Relaxed structures from a DFT study of Se on O's site in TiO2 (P42/mnm)

They can include metastable forms and reference structures, such as a clean host or a free molecule. Learned potentials proposed many of the starting structures, and made any amorphous part.

A periodic cell (O127SeTi64, charge +2), relaxed in r2SCAN:
192
Lattice="-9.1927 -9.1927 0 9.1927 -9.1927 0 0 -9.1927 11.8124" pbc="T T T"
O 3.141 -15.239 0.011
Ti 0.028 -13.805 0.003
Ti -4.675 -13.691 0.031
O -3.201 -12.377 0.002
O 1.409 -12.397 0.001
O 5.969 -12.414 0.001
O -6.005 -10.555 0.036
O -1.385 -10.59 -0.001
Ti 4.531 -9.24 0
O 6.181 -7.884 0.007
O 1.414 -7.793 -0.001
O -1.397 -5.982 0.004
O 3.191 -5.959 0
O 0.908 -14.77 1.453
O -3.723 -14.647 1.454
O -5.505 -12.871 1.5
O -0.879 -12.911 1.466
O 3.688 -12.91 1.477
Ti 6.896 -11.572 1.539
Ti -2.268 -11.49 1.476
Ti 2.297 -11.502 1.489
Ti -6.958 -11.439 1.484
O -3.68 -10.091 1.472
O 0.915 -10.094 1.462
O 5.554 -10.078 1.465
O -5.451 -8.265 1.497
O -0.891 -8.288 1.464
O 3.74 -8.273 1.451
Ti -2.289 -6.892 1.476
Ti 2.303 -6.89 1.476
O -3.717 -5.511 1.476
O 0.91 -5.491 1.467
O -0.892 -3.695 1.486
Ti -2.341 -15.881 1.582
O -0.991 -17.398 1.661
Ti 2.465 -16.011 1.651
O -8.309 -10.242 1.722
Ti 4.635 -13.745 2.949
O -3.184 -12.389 2.945
O 1.418 -12.4 2.945
O -1.382 -10.593 2.942
O 3.219 -10.585 2.935
Ti 0.014 -9.188 2.907
Ti 4.651 -9.182 2.947
O 1.416 -7.792 2.928
O -1.398 -5.982 2.941
O 3.209 -5.978 2.941
Ti 0.04 -18.41 2.953
O 1.435 -16.992 2.958
O -3.227 -16.92 2.969
O 3.23 -15.169 3.033
O -1.408 -15.126 3
Ti 0.052 -13.778 2.962
Ti -4.628 -13.738 3
O -7.748 -12.451 3.007
O 5.991 -12.399 2.971
O -5.964 -10.595 2.979
O 7.766 -10.599 2.966
Ti -4.588 -9.232 2.957
O -3.186 -7.789 2.955
Ti 0.05 -4.595 2.968
O 3.701 -17.491 4.443
O -3.689 -14.666 4.43
O 0.912 -14.698 4.433
O 5.498 -14.671 4.431
O -5.472 -12.864 4.448
O -0.869 -12.882 4.418
O 3.701 -12.875 4.421
O 8.299 -12.874 4.422
Ti -6.9 -11.485 4.437
Ti -2.298 -11.509 4.413
Ti 2.338 -11.466 4.439
O -3.67 -10.087 4.441
O 0.912 -10.088 4.401
O 5.512 -10.077 4.425
O -0.893 -8.283 4.405
O 3.704 -8.294 4.416
Ti -2.287 -6.879 4.387
Ti 2.34 -6.882 4.407
O 0.891 -5.51 4.435
O 0.907 -19.281 4.481
O -0.907 -17.475 4.481
Ti -2.281 -16.114 4.486
Ti 2.264 -16.147 4.529
Ti 6.938 -11.461 4.478
Ti 0.019 -9.185 5.824
Ti 0.009 -22.964 5.9
O 1.414 -21.574 5.919
O -1.397 -19.777 5.926
Ti -4.598 -18.37 5.903
Ti -0.021 -18.386 5.916
O -3.203 -16.967 5.922
O 1.39 -16.983 5.949
O 5.985 -16.964 5.889
O -5.986 -15.172 5.865
O -1.385 -15.174 5.922
O 3.201 -15.191 5.917
O 7.784 -15.16 5.892
Ti -4.572 -13.817 5.909
Ti 0.009 -13.782 5.904
Ti 4.6 -13.784 5.881
O -3.171 -12.378 5.909
O 1.406 -12.374 5.893
O 5.984 -12.373 5.914
O -5.969 -10.587 5.92
O -1.374 -10.585 5.887
O 3.203 -10.58 5.905
Ti -4.592 -9.186 5.902
O 1.4 -7.794 5.864
Ti -6.944 -16.108 7.335
Ti 6.869 -16.073 7.311
Ti -2.254 -11.441 7.335
O 0.896 -10.069 7.347
O -0.919 -8.275 7.334
O -0.895 -22.053 7.376
Ti -2.339 -20.666 7.413
Ti 2.328 -20.642 7.375
O -3.69 -19.269 7.38
O 0.911 -19.278 7.402
O -5.495 -17.479 7.366
O -0.898 -17.478 7.405
O 3.691 -17.493 7.382
Ti -2.288 -16.077 7.416
Ti 2.327 -16.073 7.437
O -8.299 -14.665 7.369
O -3.677 -14.672 7.385
O 0.927 -14.66 7.401
O 5.483 -14.641 7.376
O -5.48 -12.871 7.378
O -0.89 -12.886 7.378
O 3.66 -12.88 7.382
Ti 2.271 -11.473 7.388
O -3.65 -10.061 7.398
O -5.964 -15.162 8.742
Ti -0.033 -9.148 8.747
Ti -0.002 -22.918 8.828
O -7.811 -16.94 8.774
O 5.905 -16.876 8.809
O 7.767 -15.113 8.812
Ti 0.006 -13.771 8.846
Ti -4.591 -13.745 8.829
Ti 4.57 -13.741 8.815
O -3.204 -12.382 8.834
O 3.216 -10.583 8.834
O -3.207 -21.575 8.868
O 1.407 -21.572 8.858
O -1.397 -19.778 8.87
O 3.224 -19.778 8.879
Ti -4.622 -18.364 8.856
Ti 0.005 -18.382 8.852
Ti 4.639 -18.345 8.863
O -3.192 -16.976 8.863
O 1.412 -16.978 8.879
O -1.39 -15.173 8.869
O 3.21 -15.172 8.874
O 1.345 -12.293 8.903
O -1.33 -10.644 8.873
O 8.05 -17.449 10.047
Ti -6.793 -15.91 10.221
Ti 6.822 -15.867 10.226
O 0.921 -23.875 10.318
O -0.898 -22.086 10.345
O 3.676 -22.113 10.332
Ti 2.286 -20.687 10.314
O -3.7 -19.278 10.336
O 0.912 -19.285 10.341
O 5.569 -19.256 10.335
O -5.488 -17.456 10.325
O -0.89 -17.477 10.341
Ti -2.294 -16.075 10.343
O -3.717 -14.699 10.332
O 0.916 -14.668 10.334
O -0.925 -12.915 10.345
O 3.682 -12.83 10.33
Ti -2.331 -11.582 10.278
Ti -2.281 -20.676 10.352
O 3.734 -17.465 10.363
Ti 2.298 -16.069 10.361
O 5.439 -14.638 10.35
Ti 2.331 -11.466 10.356
O 1.085 -9.821 10.354
Se -8.059 -17.661 11.566
O -1.377 -24.41 11.788
O 3.228 -19.803 11.808
Ti -4.555 -18.378 11.801
Ti 0.008 -18.377 11.788
Ti 7.857 -18.074 11.785
O -3.186 -16.984 11.81
Ti -4.58 -13.789 11.8
Ti 0.015 -13.785 11.81
O 1.38 -12.352 11.79
O -1.393 -10.676 11.811

A periodic cell (O127SeTi64, charge +4), relaxed in r2SCAN:
192
Lattice="-9.1927 -9.1927 0 9.1927 -9.1927 0 0 -9.1927 11.8124" pbc="T T T"
O -3.202 -12.411 0.002
O 1.374 -12.395 0.002
O 5.99 -12.344 0.015
O -5.966 -10.675 0.005
O -1.387 -10.635 0.009
O 3.172 -10.59 0.002
Ti -4.55 -9.373 0.042
Ti -0.026 -9.209 0.018
O 1.355 -7.795 0.001
O 5.98 -7.8 0.002
O -1.434 -6.009 0.008
Ti -0.046 -13.755 0.062
Ti 4.584 -13.578 0.083
O -5.81 -6.004 0.109
O -0.843 -17.438 1.422
O 0.943 -14.752 1.423
O -8.253 -10.012 1.414
O -5.572 -8.338 1.439
Ti -2.304 -16.079 1.455
O -3.714 -14.693 1.47
O -5.531 -12.906 1.471
O -0.903 -12.926 1.499
O 3.672 -12.851 1.53
Ti -6.919 -11.508 1.492
Ti -2.305 -11.532 1.47
Ti 2.26 -11.445 1.48
O -3.667 -10.098 1.514
O 0.87 -10.076 1.479
O 5.489 -10.094 1.471
O -0.987 -8.309 1.451
O 3.674 -8.295 1.474
Ti -2.399 -6.873 1.487
Ti 2.28 -6.894 1.456
O 0.876 -5.489 1.467
O -3.671 -5.404 1.508
O -0.939 -3.694 1.47
Ti 6.903 -11.453 1.56
Ti 2.477 -15.953 1.674
Ti 0.078 -18.337 2.92
O -3.201 -16.996 2.94
O 1.436 -16.945 2.949
O -1.402 -15.196 2.95
Ti -4.623 -13.797 2.923
O -7.842 -12.372 2.941
O -3.213 -12.4 2.945
O 1.38 -12.407 2.947
O -6.015 -10.6 2.942
O -1.402 -10.61 2.943
O 7.817 -10.56 2.943
Ti -0.062 -9.171 2.945
Ti 4.598 -9.191 2.93
O -3.268 -7.77 2.943
O 1.36 -7.787 2.941
O -1.43 -6.01 2.93
O 3.177 -6.006 2.946
Ti -0.047 -4.599 2.923
O 3.252 -15.157 3.043
Ti 0.019 -13.829 3.001
Ti 4.678 -13.717 3.02
O 6 -12.342 2.975
O 3.172 -10.584 2.953
Ti -4.659 -9.178 2.984
O 0.89 -19.245 4.418
O -0.907 -17.466 4.408
O 3.661 -17.496 4.44
Ti -2.309 -16.093 4.406
O -3.712 -14.684 4.411
O 0.888 -14.71 4.447
O 5.505 -14.659 4.447
O -5.523 -12.887 4.408
O -0.914 -12.917 4.412
O 3.69 -12.873 4.449
O 8.272 -12.895 4.423
Ti -6.93 -11.481 4.434
Ti -2.316 -11.486 4.382
Ti 2.273 -11.494 4.411
O -3.716 -10.089 4.415
O 0.879 -10.079 4.411
O 5.488 -10.083 4.43
O -0.928 -8.291 4.425
O 3.67 -8.296 4.417
Ti -2.31 -6.893 4.439
Ti 2.266 -6.908 4.372
O 0.889 -5.5 4.409
Ti 6.916 -11.446 4.482
Ti 2.251 -16.129 4.56
Ti -4.59 -13.772 5.838
O 1.36 -21.567 5.893
O -1.392 -19.787 5.917
O 3.171 -19.775 5.897
Ti 4.591 -18.398 5.923
Ti -0.081 -18.347 5.894
O -3.254 -16.971 5.904
O 1.359 -16.982 5.948
O 5.966 -16.982 5.891
O -5.988 -15.196 5.894
O -1.436 -15.201 5.921
O 3.182 -15.196 5.924
Ti -0.051 -13.799 5.929
Ti 4.571 -13.784 5.934
O -3.213 -12.371 5.884
O 1.361 -12.394 5.896
O 5.99 -12.383 5.901
O -1.396 -10.596 5.882
O 3.174 -10.601 5.904
Ti 0.023 -9.178 5.881
Ti 4.534 -9.185 5.866
O 1.395 -7.781 5.913
O -1.401 -6.006 5.897
Ti 0.014 -4.62 5.853
O -3.665 -19.293 7.347
Ti -6.832 -16.065 7.306
O -5.538 -12.851 7.324
Ti -2.294 -11.465 7.293
Ti 2.261 -11.52 7.348
O -0.917 -22.109 7.361
Ti -2.318 -20.731 7.4
Ti 2.234 -20.629 7.372
O 0.867 -19.26 7.37
O -5.546 -17.547 7.4
O -0.985 -17.499 7.4
O 3.673 -17.489 7.383
Ti 6.864 -16.089 7.377
Ti -2.425 -16.044 7.361
O -8.263 -14.678 7.378
O 0.877 -14.684 7.39
O 5.479 -14.687 7.385
O -3.683 -14.603 7.353
O -0.933 -12.891 7.381
O 3.665 -12.903 7.386
O -3.704 -10.093 7.381
O 0.892 -10.078 7.383
O -0.935 -8.319 7.362
Ti 2.294 -16.079 7.453
Ti -0.047 -22.977 8.771
Ti -4.565 -18.564 8.806
Ti -0.04 -18.395 8.823
O 5.966 -16.986 8.847
O -5.811 -15.192 8.763
O -1.435 -15.203 8.841
O 7.781 -15.197 8.847
Ti -4.653 -13.585 8.771
O -3.212 -12.359 8.83
O 3.21 -10.665 8.837
Ti -0.117 -9.278 8.805
O -3.205 -21.602 8.857
O 1.37 -21.585 8.853
O -1.389 -19.825 8.851
O 3.17 -19.782 8.85
Ti 4.561 -18.387 8.864
O 1.357 -16.985 8.869
O -7.942 -16.928 8.867
O 3.175 -15.192 8.878
Ti -0.011 -13.784 8.859
Ti 4.574 -13.793 8.873
O 1.346 -12.379 8.864
O -1.42 -10.623 8.863
O -3.441 -16.866 8.963
O 0.852 -23.944 10.336
O -0.871 -22.113 10.33
O 3.664 -22.049 10.338
Ti -2.25 -20.735 10.34
Ti 2.224 -20.666 10.329
O -3.628 -19.329 10.333
O 0.867 -19.271 10.334
O 5.48 -19.293 10.334
O -5.556 -17.777 10.341
O -0.967 -17.514 10.334
O 3.67 -17.491 10.336
O 8.234 -17.517 10.321
Ti -2.169 -16.077 10.331
Ti 6.851 -16.093 10.325
Ti -5.132 -15.989 10.326
O 0.864 -14.692 10.336
O 5.47 -14.696 10.333
O -3.751 -14.631 10.34
O -0.954 -12.903 10.334
O 3.667 -12.904 10.334
Ti -2.367 -11.537 10.299
Ti 2.263 -11.494 10.329
O 0.923 -10.03 10.345
Ti 2.258 -16.103 10.356
Se -7.619 -16.336 10.47
O -3.424 -16.876 11.713
O -1.418 -24.376 11.794
Ti 9.016 -18.516 11.781
Ti 4.563 -18.386 11.804
O 3.171 -15.195 11.808
Ti -0.011 -13.775 11.807
Ti 4.571 -13.795 11.804
O 1.345 -12.375 11.802
O -1.423 -10.621 11.803

A periodic cell (O127SeTi64, charge +1, atomic moments summing to 0.7 μB), relaxed in r2SCAN:
192
Lattice="-9.1927 -9.1927 0 9.1927 -9.1927 0 0 -9.1927 11.8124" pbc="T T T"
O -1.312 -15.269 0.003
Ti 0.026 -13.768 0.004
Ti 4.649 -13.729 0.005
O -3.191 -12.399 0.004
O 1.393 -12.375 0.004
O 7.591 -10.695 0.002
O -6.012 -10.571 0.004
O -1.395 -10.599 0.004
O 3.203 -10.612 0.002
Ti -4.551 -9.21 0.001
Ti 0.002 -9.202 0.008
Ti 4.59 -9.227 0.006
O -3.2 -7.801 0.004
O 1.394 -7.801 0.004
O 5.987 -7.811 0.003
O -5.929 -5.97 0.007
O -1.424 -5.989 0.003
O 3.205 -6.007 0.004
Ti 4.658 -4.661 0.002
Ti -0.001 -4.606 0.004
O -3.223 -3.255 0
O 1.394 -3.21 0.003
Ti -0.155 -0.455 0.017
O -0.979 -17.618 1.498
Ti -2.257 -16.162 1.472
O -3.667 -14.708 1.478
O 0.997 -14.622 1.502
O -5.477 -12.906 1.468
O -0.9 -12.916 1.474
O 3.682 -12.911 1.505
Ti -6.839 -11.547 1.477
Ti -2.272 -11.509 1.475
Ti 2.297 -11.497 1.494
O -8.337 -10.18 1.498
O -3.704 -10.096 1.474
O 0.9 -10.096 1.479
O 5.47 -10.127 1.492
O -0.906 -8.297 1.477
O 3.693 -8.307 1.473
O -5.476 -8.241 1.485
Ti -2.3 -6.898 1.491
Ti 2.294 -6.91 1.473
O -3.729 -5.518 1.513
O 0.889 -5.506 1.475
O -0.921 -3.704 1.479
Ti 2.604 -15.899 1.627
Ti 6.845 -11.55 1.576
O -1.36 -15.23 2.936
Ti -4.58 -13.811 2.947
O -3.197 -12.399 2.939
O -6.003 -10.587 2.94
O -1.398 -10.602 2.946
O 1.395 -7.8 2.94
O 3.204 -6 2.936
Ti 0.056 -18.303 2.973
O -3.206 -16.995 2.963
O 1.431 -16.968 2.978
Ti 0.029 -13.834 2.956
Ti 4.639 -13.753 2.999
O -7.786 -12.412 2.951
O 1.397 -12.388 2.974
O 5.98 -12.401 3.011
O 3.194 -10.596 2.963
O 7.774 -10.63 2.959
Ti -4.581 -9.224 2.989
Ti -0.006 -9.194 2.956
Ti 4.593 -9.191 2.955
O -3.202 -7.802 2.965
O -1.406 -5.999 2.956
Ti 0.005 -4.602 2.958
O 3.236 -15.124 3.162
O 0.893 -19.295 4.436
O -0.896 -17.5 4.434
O 3.691 -17.498 4.441
Ti -2.301 -16.09 4.429
O -3.677 -14.691 4.415
O -5.487 -12.889 4.408
O -0.899 -12.9 4.428
O 8.289 -12.893 4.434
Ti -6.908 -11.498 4.429
Ti -2.299 -11.544 4.408
Ti 2.297 -11.495 4.437
O -3.698 -10.101 4.429
O 0.896 -10.098 4.431
O 5.496 -10.099 4.437
O -0.905 -8.302 4.429
O 3.689 -8.302 4.429
Ti -2.304 -6.903 4.44
Ti 2.31 -6.876 4.4
O 0.891 -5.503 4.424
Ti 2.264 -16.133 4.523
O 0.892 -14.705 4.453
O 5.515 -14.68 4.465
O 3.712 -12.866 4.471
Ti 6.939 -11.442 4.479
O -1.396 -19.785 5.937
Ti -0.001 -18.406 5.93
Ti 4.586 -18.394 5.925
O -3.197 -16.994 5.9
O -5.995 -15.193 5.863
O -1.392 -15.2 5.904
Ti -4.613 -13.795 5.89
Ti -0.01 -13.789 5.914
Ti 4.59 -13.782 5.929
Ti 9.181 -13.788 5.905
O -7.796 -12.398 5.899
O -3.191 -12.392 5.891
O 1.398 -12.397 5.919
O 6 -12.393 5.928
O -6.002 -10.592 5.897
O -1.396 -10.592 5.883
O 3.192 -10.59 5.922
Ti -0.002 -9.212 5.897
Ti 4.586 -9.196 5.895
O -3.198 -7.802 5.917
O 1.385 -7.809 5.86
O -1.395 -6.006 5.915
O 1.388 -17.002 5.958
O 3.198 -15.195 5.955
Ti -6.961 -16.141 7.315
O -5.483 -12.869 7.348
Ti -2.261 -11.447 7.333
O -0.902 -22.091 7.391
Ti -2.308 -20.729 7.413
Ti 2.296 -20.692 7.382
O -3.699 -19.292 7.39
O 0.896 -19.291 7.39
O -5.501 -17.497 7.376
O -0.904 -17.495 7.391
O 3.688 -17.497 7.39
Ti -2.298 -16.096 7.376
Ti 2.305 -16.076 7.431
Ti 6.893 -16.091 7.385
O -8.304 -14.705 7.367
O -3.677 -14.682 7.353
O 0.894 -14.696 7.396
O 5.512 -14.69 7.404
O -0.903 -12.893 7.386
O 3.703 -12.89 7.411
Ti 2.286 -11.493 7.387
O -3.697 -10.099 7.383
O 0.892 -10.103 7.383
O -0.898 -8.307 7.387
O -5.96 -15.132 8.654
O 1.394 -21.579 8.844
Ti -4.587 -18.399 8.826
O -7.764 -16.969 8.838
Ti -4.553 -13.759 8.817
O -3.214 -12.402 8.807
Ti 0.011 -23.018 8.865
O -3.198 -21.592 8.88
O -1.4 -19.795 8.874
O 3.193 -19.791 8.857
Ti -0.008 -18.392 8.872
Ti 4.586 -18.388 8.869
O -3.201 -16.993 8.853
O 1.394 -16.994 8.88
O 5.984 -16.993 8.854
O -1.406 -15.192 8.864
O 3.204 -15.194 8.884
O 7.829 -15.228 8.88
Ti 0.003 -13.794 8.862
Ti 4.608 -13.813 8.872
O 1.406 -12.409 8.867
O -1.414 -10.627 8.858
O 3.19 -10.584 8.878
Ti 0.032 -9.135 8.861
Ti -6.596 -15.887 10.201
Ti -2.353 -11.554 10.248
O 0.998 -23.809 10.315
O -0.901 -22.109 10.347
O 3.677 -22.112 10.313
Ti -2.285 -20.695 10.35
Ti 2.293 -20.695 10.327
O -3.704 -19.288 10.343
O 0.898 -19.29 10.341
O 5.471 -19.32 10.326
O 8.206 -17.616 10.319
O -0.907 -17.49 10.344
O 3.692 -17.499 10.346
O -5.477 -17.43 10.334
Ti 6.928 -16.171 10.341
Ti -2.299 -16.092 10.332
O -3.735 -14.714 10.305
O 0.89 -14.698 10.345
O 5.523 -14.707 10.341
O -0.92 -12.896 10.34
Ti 2.352 -11.543 10.335
O 0.855 -10.177 10.33
Ti 2.297 -16.101 10.357
O 3.713 -12.905 10.353
Se 1.172 -26.1 11.806

A periodic cell (O127SeTi64, charge +3, atomic moments summing to 0.8 μB), relaxed in r2SCAN:
192
Lattice="-9.1927 -9.1927 0 9.1927 -9.1927 0 0 -9.1927 11.8124" pbc="T T T"
Ti -4.647 -13.701 0.029
O -3.195 -12.365 0
O 1.422 -12.372 -0.001
O 5.957 -12.408 0
O -6.009 -10.552 0.01
O -1.386 -5.984 0
O 5.69 -9.979 1.399
O 0.923 -14.724 1.459
O -3.715 -14.618 1.469
O -5.504 -12.858 1.491
O -0.873 -12.882 1.476
O 3.683 -12.92 1.471
Ti 6.913 -11.591 1.524
Ti -2.269 -11.475 1.47
Ti 2.318 -11.489 1.492
Ti -6.917 -11.444 1.487
O -3.686 -10.072 1.467
O 0.932 -10.08 1.463
O -5.508 -8.269 1.479
O -0.883 -8.282 1.46
O 3.735 -8.281 1.468
Ti -2.276 -6.884 1.472
Ti 2.306 -6.873 1.468
O -3.707 -5.501 1.475
O 0.928 -5.48 1.465
O -0.899 -3.721 1.486
O -1.049 -17.426 1.605
Ti -2.318 -15.843 1.571
Ti 2.457 -15.953 1.66
O -8.221 -10.104 1.66
O 1.409 -16.94 2.931
Ti 4.654 -13.732 2.946
O -3.189 -12.367 2.946
O 1.431 -12.372 2.95
O -1.38 -10.577 2.942
O 3.269 -10.584 2.923
Ti -4.594 -9.197 2.945
Ti 0.019 -9.179 2.908
Ti 4.689 -9.158 2.947
O -3.192 -7.776 2.947
O 1.421 -7.776 2.933
O -1.383 -5.984 2.939
O 3.22 -5.97 2.939
Ti 0.007 -18.386 2.965
O -3.22 -16.886 2.97
O 3.241 -15.152 3.04
O -1.383 -15.118 2.999
Ti -4.618 -13.721 3.008
Ti 0.048 -13.738 2.961
O -7.777 -12.396 2.98
O 5.985 -12.364 2.966
O -5.946 -10.6 2.983
O 7.819 -10.613 2.951
Ti 0.05 -4.596 2.974
O 3.692 -17.482 4.436
O 0.917 -14.677 4.435
O 5.513 -14.656 4.423
O -3.685 -14.646 4.434
O -0.87 -12.863 4.421
O 3.711 -12.864 4.42
O 8.306 -12.876 4.423
Ti -6.9 -11.467 4.436
Ti -2.301 -11.483 4.406
Ti 2.355 -11.449 4.435
O -3.669 -10.064 4.434
O 0.927 -10.073 4.4
O 5.544 -10.056 4.421
O -0.888 -8.279 4.405
O 3.725 -8.286 4.402
Ti -2.284 -6.874 4.391
Ti 2.353 -6.872 4.387
O 0.919 -5.489 4.434
O 0.916 -19.253 4.456
O -0.899 -17.46 4.472
Ti -2.284 -16.087 4.485
Ti 2.251 -16.132 4.527
O -5.49 -12.868 4.454
Ti 6.951 -11.453 4.476
Ti 0.016 -9.189 5.821
Ti 0.023 -22.951 5.908
O 1.416 -21.553 5.922
O -1.377 -19.772 5.922
Ti -4.588 -18.36 5.904
Ti -0.009 -18.376 5.923
O -3.196 -16.955 5.921
O 5.992 -16.949 5.887
O -5.978 -15.183 5.889
O -1.382 -15.161 5.926
O 3.21 -15.184 5.908
O 7.799 -15.154 5.885
Ti -4.571 -13.798 5.922
Ti 0.022 -13.767 5.897
Ti 4.599 -13.768 5.873
O -3.175 -12.365 5.907
O 1.413 -12.354 5.889
O 6.001 -12.363 5.905
O -5.963 -10.571 5.914
O -1.369 -10.578 5.888
O 3.215 -10.564 5.903
Ti -4.584 -9.173 5.893
O 1.404 -7.791 5.859
O 1.399 -16.976 5.953
Ti -6.947 -16.121 7.304
Ti 6.873 -16.041 7.312
Ti -2.25 -11.446 7.335
O -0.916 -8.262 7.335
O -0.879 -22.051 7.385
Ti -2.312 -20.672 7.409
Ti 2.346 -20.625 7.378
O -3.678 -19.26 7.375
O 0.926 -19.265 7.4
O -5.495 -17.476 7.371
O -0.89 -17.474 7.398
O 3.715 -17.481 7.398
Ti -2.281 -16.067 7.412
Ti 2.341 -16.059 7.434
O -8.28 -14.666 7.37
O -3.675 -14.667 7.393
O 0.936 -14.655 7.39
O 5.496 -14.63 7.37
O -5.48 -12.873 7.383
O -0.887 -12.878 7.381
O 3.674 -12.869 7.371
Ti 2.278 -11.453 7.385
O -3.638 -10.048 7.392
O 0.901 -10.049 7.359
Ti -0.081 -9.157 8.742
Ti 0.036 -22.923 8.841
Ti 4.678 -18.329 8.848
O -7.808 -16.93 8.83
O 5.939 -16.864 8.821
O -5.965 -15.164 8.775
O 7.8 -15.112 8.807
Ti 0.016 -13.773 8.837
Ti -4.577 -13.735 8.841
Ti 4.581 -13.731 8.804
O -3.212 -12.364 8.836
O 3.229 -10.587 8.833
O -3.198 -21.56 8.864
O 1.428 -21.564 8.859
O -1.387 -19.77 8.866
O 3.266 -19.778 8.886
Ti -4.593 -18.372 8.851
Ti 0.011 -18.369 8.858
O -3.189 -16.971 8.864
O 1.419 -16.964 8.872
O -1.379 -15.176 8.868
O 3.223 -15.161 8.872
O 1.363 -12.309 8.882
O -1.333 -10.629 8.866
O 8.062 -17.452 10.144
Ti -6.779 -15.964 10.176
Ti 6.854 -15.835 10.238
O 0.92 -23.899 10.338
O -0.877 -22.068 10.333
O 3.681 -22.112 10.336
Ti -2.271 -20.67 10.348
Ti 2.307 -20.673 10.313
O -3.693 -19.266 10.339
O 0.93 -19.273 10.336
O -5.512 -17.465 10.328
O -0.882 -17.473 10.341
O 3.732 -17.472 10.34
Ti -2.285 -16.072 10.339
Ti 2.304 -16.059 10.35
O -3.704 -14.693 10.332
O 0.931 -14.662 10.334
O 5.463 -14.612 10.339
O -0.919 -12.926 10.33
O 3.688 -12.84 10.327
Ti -2.329 -11.605 10.303
Ti 2.354 -11.499 10.339
O 1.056 -9.895 10.296
O 5.687 -19.178 10.4
Se -8.249 -17.93 11.625
O -1.376 -24.352 11.801
Ti 0.052 -22.972 11.809
O -1.378 -19.771 11.81
O 3.259 -19.794 11.81
Ti -4.56 -18.361 11.804
Ti 0.021 -18.375 11.791
Ti 4.5 -18.386 11.807
Ti 7.577 -18.173 11.806
O -3.193 -16.974 11.81
O 1.426 -16.974 11.809
O 6.083 -16.951 11.811
O -6.058 -15.256 11.809
O 3.215 -15.157 11.81
Ti -4.608 -13.815 11.801
Ti 0.028 -13.78 11.805
O 1.38 -12.341 11.797
O -1.323 -10.764 11.805
